Cubic Cs2ScRuO6 from first principles

Cs2ScRuO6 was derived from K2ScRuO6 (Fm-3m) by replacing K by Cs.

We optimised the atoms and lattice with plane-wave PBEsol in Quantum ESPRESSO, keeping the symmetry. For comparison we relaxed it with the machine-learned potential MACE-MPA-0, r2SCAN (VASP) and MS0 (VASP).

Computing times, on virtual CPUs of a shared Intel Xeon server
Method | k-points | One run
PBEsol (Quantum ESPRESSO) | 6×6×6 | 2.9 min on 1 CPU
r2SCAN (VASP) | 6×6×6 | not given
MS0 (VASP) | 6×6×6 | not given
MACE-MPA-0 | n/a | under 1 s on 1 CPU
PBEsol+DMFT (w2dynamics) | 12×12×12 | not given
One run is the wall time to compute the 10-atom cell from scratch, at fixed geometry with those k-points, plus any analysis of its bands, orbitals and charges, which differs between methods. DMFT's k-points and times are for primitive cells, which can have fewer atoms, and one run covers its bands and all the iterations of its loop.

A machine-learned potential finds that this structure, once disturbed, distorts and gains at least 32 meV per atom. MS0 is the first meta-GGA “made simple”. The density of states is a broadened average over interpolated bands, and can be 20% or more from the value at the Fermi level itself.

data_Cs2ScRuO6
_symmetry_space_group_name_H-M 'Fm-3m'
_symmetry_Int_Tables_number 225
_cell_length_a 8.162
_cell_length_b 8.162
_cell_length_c 8.162
_cell_angle_alpha 90
_cell_angle_beta 90
_cell_angle_gamma 90
loop_
_atom_site_label
_atom_site_fract_x
_atom_site_fract_y
_atom_site_fract_z
O1 0 0 0.2662
Cs1 0.25 0.25 0.25
Sc1 0 0 0
Ru1 0 0 0.5

Property | PBEsol | MACE-MPA-0 | r2SCAN | MS0
Formation energy (eV/atom) | −1.729 | −1.716 | −1.780 | −1.701
Volume per atom (Å³) | 13.59 | 14.38 | 14.02 | 14.11
Bulk modulus (GPa) | 133 | 115 | 131 | n/a
Density of states at E_F (states/eV per atom) | 0.45 | n/a | 0.49 | 0.50
Shear modulus (GPa) | 65 | 55 | 61 | n/a
Debye temperature from elasticity (K) | 449 | 420 | 438 | n/a
Highest phonon at Γ (cm⁻¹) | n/a | 637 | n/a | n/a

It has no band gap in PBEsol, and the states at the Fermi level are mainly O p and Ru d. The hybrid HSE06 in the program VASP has no result, as it failed a test of convergence. Dynamical mean-field theory (PBEsol+DMFT in w2dynamics; U = 4.8 eV and J = 0.62 eV on Ru d; a static U of 8 eV on O p) describes the paramagnet at 600 K. Such results depend on U and J, and some true Mott insulators stay metals. The paramagnet is a Fermi liquid. It has a mass enhancement of 1.2 and no large unscreened d moment.

At 0 K, PBEsol in the program VASP finds no imaginary vibration at the zone centre.